Computed properties of Sn3SiO8 (Pmm2)

Sn3SiO8 was modelled from Sn3SiO8 (Imm2; itself made from SnO2 by substitution) by rearranging the Si and Sn atoms into a pattern of space group Pmm2.

Method
GPAW relaxed the cell in PBEsol, with GPAW's PBE PAW data sets, plane waves to 800 eV, Gaussian smearing of 0.02 eV. That geometry also served for the hybrid HSEsol (VASP).

Computing times, on virtual CPUs of a shared server
Method | k-points | One run
PBEsol (GPAW) | 4×3×3 | 3.3 min on 8 CPUs
SCAN (VASP) | 4×3×3 | not given
HSEsol (VASP) | 2×2×2 | not given
One run is the wall time to compute the 24-atom cell from scratch, at fixed geometry with those k-points, plus any analysis of its bands, orbitals and charges, which differs between methods.

A machine-learned potential finds that this structure, once disturbed, distorts and gains at least 10 meV per atom.

Properties
Property | Method and value
Band gap (eV) | PBEsol gives 1.29, HSEsol gives 3.00
Formation energy (eV/atom) | PBEsol gives −1.905
Volume per atom (Å³) | PBEsol gives 11.07
Harmonic-mean electron mass (m_e) | PBEsol gives 0.220

In PBEsol the gap is direct in this ordered cell; the valence edge is mainly O p; the conduction edge is mainly Sn s and O s. In VASP, PBEsol gives a band gap of 1.16 eV.

Stability
At 0 K, the machine-learned potential MACE-MPA-0 finds it unstable, with imaginary vibration at the zone centre (down to 249i cm⁻¹). In PBEsol another ordering, of space group Cmmm, lies 33 meV/atom lower.

Structure
data_Sn3SiO8
_symmetry_space_group_name_H-M 'Pmm2'
_symmetry_Int_Tables_number 25
_cell_length_a 6.544
_cell_length_b 6.586
_cell_length_c 6.166
_cell_angle_alpha 90
_cell_angle_beta 90
_cell_angle_gamma 90
loop_
_atom_site_label
_atom_site_fract_x
_atom_site_fract_y
_atom_site_fract_z
O1 0.3202 0.5 0.2197
O2 0.2139 0 0.7507
O3 0.5 0.1844 0.5255
O4 0 0.3013 0.9999
O5 0.3153 0.5 0.7781
O6 0.195 0 0.2525
O7 0 0.3081 0.5003
O8 0.5 0.1943 0.9747
Si1 0.5 0.5 0.9917
Sn1 0 0 0.5068
Sn2 0 0 0.9964
Sn3 0.5 0.5 0.504
Si2 0.5 0 0.754
Sn4 0 0.5 0.2448
Sn5 0.5 0 0.2444
Sn6 0 0.5 0.7551